CsNiF3 (P63/mmc)

The starting structure is Materials Project mp-557772.

VASP relaxed the atoms and the lattice in PBE+U, with PBE PAW potentials (F, Ni_pv, Cs_sv), a 520 eV cutoff, Gaussian smearing of 0.05 eV, U = 6.2 eV on Ni d and 4×4×4 k-points along the computed cell's own vectors. r2SCAN was run once at that geometry, with no U, from the same starting spins. The spins are collinear and spin–orbit coupling is left out, so no moment has an orbital part. An atom's moment is the part within a sphere round it, so the atoms' moments needn't add up to the cell's. In a test, such moments on V to Ni lay typically 0.2 to 0.4 μB from measured ordered moments. In a test, a search of spin orders like the one below ended with antiparallel spins for three in four known antiferromagnets, and with parallel ones for seven in eight ferromagnets.

Computing times, on virtual CPUs of a shared Intel Xeon server
Method | k-points | Work | Runs | Total CPU time
PBE+U (VASP) | 4×4×4 | 1 cell of 10 atoms, relaxed | 6 | 3.3 h
r2SCAN (VASP) | 4×4×4 | 1 cell of 10 atoms, fixed geometry | 1 | 12 min
A total includes any relaxation, mostly from another method's geometry, and further runs for band edges, spin states, other properties or references, whose cells and meshes can differ.

The PBE+U formation energy is against the pure elements, each relaxed by the same method but with no U on Ni. It includes the fitted corrections of Wang et al. (2021) that the Materials Project uses: −0.462 eV for each F and −2.541 eV for each Ni. In a test on known compounds, such values lay typically 0.05 eV per atom from measured enthalpies, and over 0.18 in one case of ten. It doesn't show whether the crystal is stable against other compounds.

Property | Method and value
Net spin moment of the 10-atom cell | PBE+U gives 4.00 μB, r2SCAN gives 4.00 μB
Formation energy | PBE+U gives −2.638 eV/atom
Volume | PBE+U gives 18.38 Å³ per atom

In PBE+U the state given has parallel spins, and a gap at the computed k-points. Its spins started with sizes of 3 μB on Ni. The crystal was first relaxed from a start with parallel spins, and two other patterns of signs were then tried at that geometry. The first state is the one given. The nearest other had antiparallel spins that cancel, and lay within 1 meV per atom of Ni of it, above or below. So small a difference leaves the true order open. The relaxation kept the symmetry of the atoms and their starting spins. Any distortions of under 0.02 Å were then averaged out.

The crystal is hexagonal, P63/mmc (No. 194), with a = 6.337 Å, c = 5.285 Å. These and the sites are of the conventional cell, and the computed one has 10 atoms.

Element | Site | Position | Spin moment in PBE+U (μB) | Spin moment in r2SCAN (μB)
F | 6h | 0.1414, 0.2828, 1/4 | 0.05 | 0.08
Ni | 2a | 0, 0, 0 | 1.82 | 1.74
Cs | 2d | 2/3, 1/3, 1/4 | 0.00 | 0.00